Relaxed structures: CsEuTe2

In CsEuTe2, every Eu atom was replaced by La, Gd or Dy. Each began in the structure of CsEuTe2, and the atoms and the lattice relaxed within its symmetry.

CsLaTe2 (P63/mmc), relaxed in PBEsol (VASP):
{"group": "P6_3/mmc", "cell": {"a": 4.684, "c": 17.51}, "sites": [["Cs", "2c", "1/3", "2/3", 0.25], ["La", "2a", 0, 0, 0], ["Te", "4f", "1/3", "2/3", 0.5992]]}

CsLaTe2 (P63/mmc), held on the lattice of CsEuTe2, relaxed in PBEsol (VASP):
{"group": "P6_3/mmc", "cell": {"a": 4.599, "c": 17.449}, "sites": [["Cs", "2c", "1/3", "2/3", 0.25], ["La", "2a", 0, 0, 0], ["Te", "4f", "1/3", "2/3", 0.6011]]}

CsLaTe2 (P63/mmc), held on the lattice of CsEuTe2, relaxed in r2SCAN (VASP):
{"group": "P6_3/mmc", "cell": {"a": 4.728, "c": 17.615}, "sites": [["Cs", "2c", "1/3", "2/3", 0.25], ["La", "2a", 0, 0, 0], ["Te", "4f", "1/3", "2/3", 0.5995]]}
